Trigonal ScHf3C2Te2 from first principles

This crystal was derived from ScHf3C2S2 (P3m1) by replacing S by Te.

r2SCAN: meta-GGA DFT (VASP), gave the structure
PBEsol: plane-wave DFT (VASP), relaxed for itself
MACE-MPA-0: machine-learned potential, relaxed for itself
mBEEF: meta-GGA DFT (VASP), relaxed for itself

Computing times, on virtual CPUs of a shared Intel Xeon server
Method | k-points | One run
r2SCAN (VASP) | 13×13×3 | not given
r2SCAN (GPAW) | 13×13×3 | 5.1 min on 8 CPUs
PBEsol (VASP) | 13×13×3 | not given
MS2 (GPAW) | 13×13×3 | 6.8 min on 2 CPUs
mBEEF (VASP) | 13×13×3 | not given
HSE06 (VASP) | 14×14×4 | not given
MACE-MPA-0 | n/a | under 1 s on 1 CPU
One run is the wall time to compute the 8-atom cell from scratch, at fixed geometry with those k-points, plus any analysis of its bands, orbitals and charges, which differs between methods. HSE06 (VASP) takes its exact exchange from every second k-point along each axis.

The formation energy's elemental references include diamond-cubic C. mBEEF is a meta-GGA that was fitted to molecules, solids and adsorption together. The density of states is a broadened average over interpolated bands, and can be 20% or more from the value at the Fermi level itself.

The crystal is trigonal (P3m1). Its primitive cell in fractional coordinates:
a, b, c = 3.522, 3.522, 13.147 Å; α, β, γ = 90°, 90°, 120°
C 0.6667 0.3333 0.3985
C 0.6667 0.3333 0.8932
Te 0 0 0.6473
Te 0.3333 0.6667 0.1519
Sc 0 0 0.988
Hf 0 0 0.3109
Hf 0.3333 0.6667 0.4859
Hf 0.3333 0.6667 0.81

Property | r2SCAN | PBEsol | MACE-MPA-0 | mBEEF
Formation energy (eV/atom) | −1.011 | −0.945 | −0.917 | −0.930
Volume per atom (Å³) | 17.66 | 17.16 | 17.55 | 17.22
Bulk modulus (GPa) | n/a | n/a | 145 | n/a
Density of states at E_F (states/eV per atom) | 0.30 | 0.30 | n/a | 0.29

It has no band gap in r2SCAN, and the states at the Fermi level are mainly Hf d and Sc d. It has none in HSE06 either.

At 0 K, MACE-MPA-0 finds no imaginary vibration in a supercell of 32 atoms.